Relaxed structures: BaThTe4

Films of BaThTe4 with (110) faces were cut to different thicknesses. Each has the bulk's composition, and bare surfaces. Indices refer to the conventional cell of the ordered crystal (C2/m). The in-plane lattice was held at the bulk's, and all atoms relaxed.

BaThTe4 (C2/m), relaxed in r2SCAN:
{"group": "C2/m", "cell": {"a": 16.317, "b": 6.505, "c": 10.522, "beta": 129.0}, "sites": [["Ba", "4i", 0.0975, 0, 0.3022], ["Te", "4i", 0.1002, 0, 0.6514], ["Te", "4i", 0.1116, 0.5, 0.4457], ["Te", "8j", 0.143, 0.2499, 0.0453], ["Th", "4i", 0.1414, 0.5, 0.7798]]}

BaThTe4 (C2/m), relaxed in PBEsol:
{"group": "C2/m", "cell": {"a": 15.988, "b": 6.4, "c": 10.315, "beta": 129.18}, "sites": [["Ba", "4i", 0.0978, 0, 0.3043], ["Te", "4i", 0.1031, 0, 0.6557], ["Te", "4i", 0.113, 0.5, 0.4462], ["Te", "8j", 0.141, 0.2503, 0.0464], ["Th", "4i", 0.1415, 0.5, 0.7808]]}

The (110) surface of BaThTe4 (C2/m), 5.7 Å film, relaxed in r2SCAN:
12
Lattice="8.7825 -0.0102 0 -2.6227 8.5403 0 0 0 17.4503" pbc="T T F"
Te 3.954 2.348 5.484
Ba 3.122 8.523 7.339
Te 0.457 6.194 7.365
Te 5.133 5.318 7.487
Te 0.014 1.744 7.654
Th 2.559 3.606 7.687
Te 3.912 1.771 9.796
Th -1.255 8.449 9.763
Te 4.954 6.727 9.963
Ba 6.964 3.522 10.112
Te 0.847 5.861 10.086
Te -0.028 1.167 11.967

The (110) surface of BaThTe4 (C2/m), 5.7 Å film, relaxed in PBEsol:
12
Lattice="8.6107 0.0001 0 -2.5616 8.3545 0 0 0 17.4503" pbc="T T F"
Te 3.934 2.271 5.592
Te 0.278 6.026 7.405
Te 4.992 5.201 7.472
Ba 3.006 8.256 7.483
Te -0.006 1.648 7.595
Th 2.46 3.526 7.732
Th -1.168 8.273 9.718
Te 3.86 1.796 9.855
Ba 6.896 3.543 9.967
Te 1.014 5.772 10.045
Te 4.911 6.598 9.978
Te -0.08 1.173 11.859

The (110) surface of BaThTe4 (C2/m), 11.4 Å film, relaxed in r2SCAN:
24
Lattice="8.7825 -0.0102 0 -2.6227 8.5403 0 0 0 23.1368" pbc="T T F"
Te 4.136 5.834 6.42
Te 5.014 1.671 6.705
Th 2.593 3.397 7.102
Te 0.381 1.262 7.784
Ba 6.769 4.29 8.145
Te -0.016 7.26 8.104
Ba 3.403 7.869 9.07
Te 1.195 5.056 9.394
Te 3.993 2.455 9.664
Th 1.603 0.438 10.672
Te 7.635 2.115 10.944
Te 6.16 6.197 10.989
Te 1.499 7.61 12.147
Te 2.646 3.152 12.193
Th -0.104 4.839 12.464
Te 6.288 2.812 13.472
Te 0.304 0.222 13.743
Ba 4.255 5.939 14.067
Ba 3.512 0.977 14.992
Te -1.108 6.558 15.033
Te 1.118 4.016 15.353
Th 7.688 1.871 16.034
Te 5.267 3.596 16.432
Te 3.522 7.973 16.717

The (110) surface of BaThTe4 (C2/m), 11.4 Å film, relaxed in PBEsol:
24
Lattice="8.6107 0.0001 0 -2.5616 8.3545 0 0 0 23.1368" pbc="T T F"
Te 4.11 5.745 6.502
Te 4.938 1.616 6.795
Th 2.522 3.352 7.141
Te 0.366 1.203 7.813
Te 0.023 7.106 8.14
Ba 6.679 4.203 8.205
Ba 3.37 7.688 9.149
Te 1.226 4.911 9.479
Te 3.965 2.398 9.64
Th 1.584 0.452 10.673
Te 7.465 2.07 10.944
Te 6.041 6.064 10.994
Te 1.483 7.457 12.143
Te 2.621 3.096 12.193
Th -0.109 4.714 12.464
Te 6.121 2.768 13.497
Te 0.249 0.255 13.658
Ba 4.154 5.832 13.988
Ba 3.407 0.963 14.932
Te -1.11 6.415 14.997
Te 1.109 3.964 15.323
Th 7.563 1.815 15.996
Te 5.148 3.55 16.342
Te 3.414 7.776 16.635

The (110) surface of BaThTe4 (C2/m), 17.1 Å film, relaxed in r2SCAN:
36
Lattice="8.7825 -0.0102 0 -2.6227 8.5403 0 0 0 28.8233" pbc="T T F"
Te 4.105 5.827 6.405
Te 5.089 1.674 6.456
Th 2.666 3.316 7.054
Te 0.362 1.276 7.785
Ba 6.759 4.285 8.065
Te -0.05 7.317 8.088
Ba 3.352 7.95 8.973
Te 1.175 5.071 9.307
Te 4.012 2.465 9.657
Th 1.606 0.513 10.666
Te 7.656 2.127 10.941
Te 6.149 6.27 10.911
Te 1.471 7.625 12.142
Te 2.639 3.234 12.257
Th -0.162 4.858 12.345
Te 0.268 0.369 13.824
Te 6.417 2.937 13.783
Ba 4.285 5.991 13.837
Ba 3.568 1.038 14.987
Te 1.436 4.093 15.04
Te -1.197 6.671 15
Th 8.015 2.172 16.479
Te 5.214 3.796 16.566
Te 3.759 7.945 16.681
Te 1.704 0.76 17.912
Te 0.197 4.903 17.883
Th 6.247 6.517 18.158
Te 3.841 4.565 19.167
Te 6.678 1.959 19.517
Ba 1.879 7.62 19.85
Te 5.281 8.253 20.736
Ba 1.094 2.745 20.759
Te -1.291 5.764 21.038
Th 5.187 3.714 21.769
Te 3.748 1.203 22.418
Te 2.764 5.356 22.368

The (110) surface of BaThTe4 (C2/m), 17.1 Å film, relaxed in PBEsol:
36
Lattice="8.6107 0.0001 0 -2.5616 8.3545 0 0 0 28.8233" pbc="T T F"
Te 4.047 5.715 6.522
Te 5.022 1.602 6.637
Th 2.583 3.236 7.134
Te 0.327 1.2 7.89
Ba 6.655 4.203 8.172
Te -0.022 7.161 8.174
Ba 3.319 7.733 9.117
Te 1.201 4.909 9.418
Te 3.986 2.395 9.68
Th 1.595 0.504 10.733
Te 7.483 2.065 10.971
Te 6.034 6.125 10.964
Te 1.479 7.454 12.183
Te 2.638 3.16 12.272
Th -0.145 4.726 12.389
Te 0.246 0.388 13.812
Te 6.263 2.866 13.772
Ba 4.221 5.864 13.853
Ba 3.486 1.024 14.971
Te -1.149 6.5 15.011
Te 1.445 4.022 15.051
Th 7.853 2.162 16.434
Te 5.069 3.729 16.552
Te 3.667 7.789 16.64
Te 1.674 0.763 17.859
Te 0.225 4.824 17.853
Th 6.112 6.385 18.09
Te 3.721 4.493 19.144
Te 6.507 1.98 19.405
Ba 1.826 7.51 19.707
Te 5.168 8.082 20.649
Ba 1.053 2.685 20.652
Te -1.23 5.688 20.933
Th 5.124 3.653 21.69
Te 2.686 5.286 22.186
Te 3.66 1.174 22.301
